Relaxed structures: Cu2O3

One point defect at a time was put into Cu2O3: Cu vacancy (site 1 of 3); Cu vacancy (site 2 of 3); Cu interstitial. The perfect cell has 30 atoms. Its lattice was held, and the atoms relaxed.

Cu2O3 (Cmmm), spin-polarized, relaxed in r2SCAN:
{"group": "Cmmm", "cell": {"a": 7.306, "b": 9.436, "c": 2.866}, "sites": [["Cu", "2a", 0, 0, 0], ["Cu", "2b", 0, 0.5, 0], ["Cu", "4f", 0.25, 0.25, 0.5], ["O", "4j", 0, 0.1301, 0.5], ["O", "8p", 0.1804, 0.3685, 0]]}

Cu2O3 (Cmmm), spin-polarized, relaxed in PBEsol (doubtful):
{"group": "Cmmm", "cell": {"a": 7.402, "b": 9.366, "c": 2.854}, "sites": [["Cu", "2a", 0, 0, 0], ["Cu", "2b", 0, 0.5, 0], ["Cu", "4f", 0.25, 0.25, 0.5], ["O", "4j", 0, 0.1294, 0.5], ["O", "8p", 0.181, 0.3677, 0]]}

Cu2O3 (Cmmm), spin-polarized, relaxed in r2SCAN+rVV10:
{"group": "Cmmm", "cell": {"a": 7.252, "b": 9.423, "c": 2.861}, "sites": [["Cu", "2a", 0, 0, 0], ["Cu", "2b", 0, 0.5, 0], ["Cu", "4f", 0.25, 0.25, 0.5], ["O", "4j", 0, 0.1308, 0.5], ["O", "8p", 0.1812, 0.369, 0]]}

A neutral Cu vacancy (site 1 of 3) in Cu2O3 (Cmmm), 30-atom cell, spin-polarized, relaxed in r2SCAN:
{"group": "C2/m", "cell": {"a": 9.286, "b": 9.436, "c": 7.848, "beta": 120.46}, "sites": [["Cu", "2b", 0, 0.5, 0], ["Cu", "4e", 0.25, 0.25, 0], ["Cu", "4i", 0.1653, 0.5, 0.6608], ["Cu", "4i", 0.1676, 0, 0.6724], ["Cu", "8j", 0.0871, 0.2461, 0.3292], ["O", "4h", 0, 0.369, 0.5], ["O", "8j", 0.0616, 0.3665, 0.8832], ["O", "8j", 0.1085, 0.1317, 0.7929], ["O", "8j", 0.1809, 0.1364, 0.1864], ["O", "8j", 0.2268, 0.1305, 0.5502]]}

A neutral Cu vacancy (site 1 of 3) in Cu2O3 (Cmmm), 30-atom cell, spin-polarized, relaxed in PBEsol (doubtful):
{"group": "C2/m", "cell": {"a": 9.348, "b": 9.366, "c": 7.934, "beta": 121.27}, "sites": [["Cu", "2b", 0, 0.5, 0], ["Cu", "4e", 0.25, 0.25, 0], ["Cu", "4i", 0.1582, 0, 0.6633], ["Cu", "4i", 0.1605, 0.5, 0.6762], ["Cu", "8j", 0.0918, 0.2444, 0.3253], ["O", "4h", 0, 0.3709, 0.5], ["O", "8j", 0.0546, 0.3673, 0.8769], ["O", "8j", 0.0986, 0.1287, 0.7893], ["O", "8j", 0.1935, 0.1457, 0.1754], ["O", "8j", 0.2259, 0.13, 0.5453]]}

A neutral Cu vacancy (site 2 of 3) in Cu2O3 (Cmmm), 30-atom cell, spin-polarized, relaxed in r2SCAN:
{"group": "C2/m", "cell": {"a": 9.286, "b": 9.436, "c": 7.848, "beta": 120.46}, "sites": [["Cu", "2a", 0, 0, 0], ["Cu", "4e", 0.25, 0.25, 0], ["Cu", "4i", 0.1693, 0.5, 0.6566], ["Cu", "4i", 0.1796, 0, 0.6792], ["Cu", "8j", 0.0811, 0.2478, 0.3288], ["O", "4h", 0, 0.3695, 0.5], ["O", "8j", 0.0584, 0.3563, 0.8984], ["O", "8j", 0.1121, 0.1302, 0.7944], ["O", "8j", 0.1667, 0.1275, 0.1734], ["O", "8j", 0.2292, 0.1325, 0.5505]]}

A neutral Cu vacancy (site 2 of 3) in Cu2O3 (Cmmm), 30-atom cell, spin-polarized, relaxed in PBEsol (doubtful):
{"group": "C2/m", "cell": {"a": 9.348, "b": 9.366, "c": 7.934, "beta": 121.27}, "sites": [["Cu", "2a", 0, 0, 0], ["Cu", "4e", 0.25, 0.25, 0], ["Cu", "4i", 0.1661, 0.5, 0.6653], ["Cu", "4i", 0.1737, 0, 0.671], ["Cu", "8j", 0.0806, 0.2482, 0.3314], ["O", "4h", 0, 0.3702, 0.5], ["O", "8j", 0.0574, 0.3566, 0.8882], ["O", "8j", 0.1088, 0.13, 0.7895], ["O", "8j", 0.1681, 0.128, 0.1677], ["O", "8j", 0.2286, 0.1336, 0.5467]]}

A neutral Cu interstitial in Cu2O3 (Cmmm), 30-atom cell, spin-polarized, relaxed in r2SCAN:
31
Lattice="3.6528 -4.7182 2.8663 3.6528 4.7182 2.8663 -7.3056 0 2.8663" pbc="T T T"
O -0.003 -1.232 1.429
O -0.003 1.232 1.429
Cu -3.748 0 2.83
Cu 0.282 0 2.833
O 1.354 -3.495 2.859
O -2.4 -1.253 2.913
O 2.29 -1.256 2.863
Cu 3.553 0 2.916
O -2.4 1.253 2.913
O 2.29 1.256 2.863
O 1.354 3.495 2.859
Cu -1.921 -2.508 4.296
Cu 1.874 -2.401 4.312
O 0.102 -1.228 4.309
Cu -1.742 0 4.297
O 0.102 1.228 4.309
Cu 1.874 2.401 4.312
Cu -1.921 2.508 4.296
O -2.406 -1.249 5.691
O 2.371 -1.224 5.71
Cu 3.691 0 5.722
Cu 7.268 0 5.743
O -2.406 1.249 5.691
O 2.371 1.224 5.71
O -1.37 -3.484 5.763
Cu 0.261 0 5.751
O -1.37 3.484 5.763
Cu -1.821 -2.326 7.157
O -0.002 -1.211 7.163
O -0.002 1.211 7.163
Cu -1.821 2.326 7.157

A neutral Cu interstitial in Cu2O3 (Cmmm), 30-atom cell, spin-polarized, relaxed in PBEsol (doubtful):
31
Lattice="3.7011 -4.6832 2.8543 3.7011 4.6832 2.8543 -7.4023 0 2.8543" pbc="T T T"
O 0.035 -1.238 1.425
O 0.035 1.238 1.425
Cu -3.799 0 2.808
Cu 0.362 0 2.816
O 1.362 -3.466 2.869
O -2.42 -1.251 2.896
O 2.324 -1.249 2.854
Cu 3.615 0 2.873
O 2.324 1.249 2.854
O -2.42 1.251 2.896
O 1.362 3.466 2.869
Cu -1.663 0 4.216
Cu -1.993 -2.498 4.277
Cu 1.905 -2.381 4.297
O 0.132 -1.2 4.297
O 0.132 1.2 4.297
Cu 1.905 2.381 4.297
Cu -1.993 2.498 4.277
O -2.418 -1.229 5.641
O -2.418 1.229 5.641
O -1.392 -3.442 5.716
O 2.385 -1.23 5.708
Cu 3.719 0 5.728
Cu 7.334 0 5.729
O 2.385 1.23 5.708
O -1.392 3.442 5.716
Cu 0.236 0 5.753
Cu -1.861 -2.302 7.122
Cu -1.861 2.302 7.122
O -0.073 -1.205 7.153
O -0.073 1.205 7.153

A neutral Cu interstitial in Cu2O3 (Cmmm), 30-atom cell, spin-polarized, relaxed in r2SCAN+rVV10:
31
Lattice="3.6261 -4.7113 2.8606 3.6261 4.7113 2.8606 -7.2522 0 2.8606" pbc="T T T"
O 0.001 -1.238 1.425
O 0.001 1.238 1.425
Cu -3.72 0 2.817
Cu 0.288 0 2.827
O 1.35 -3.494 2.855
O -2.379 -1.25 2.902
O 2.267 -1.249 2.86
Cu 3.529 0 2.916
O -2.379 1.25 2.902
O 2.267 1.249 2.86
O 1.35 3.494 2.855
Cu -1.897 -2.497 4.288
Cu 1.859 -2.397 4.302
O 0.092 -1.238 4.302
Cu -1.726 0 4.284
O 0.092 1.238 4.302
Cu 1.859 2.397 4.302
Cu -1.897 2.497 4.288
O -2.385 -1.246 5.682
O 2.347 -1.218 5.697
Cu 0.262 0 5.741
Cu 3.665 0 5.712
Cu 7.214 0 5.731
O -2.385 1.246 5.682
O 2.347 1.218 5.697
O -1.368 -3.485 5.751
O -1.368 3.485 5.751
Cu -1.807 -2.324 7.143
O -0.006 -1.216 7.149
O -0.006 1.216 7.149
Cu -1.807 2.324 7.143
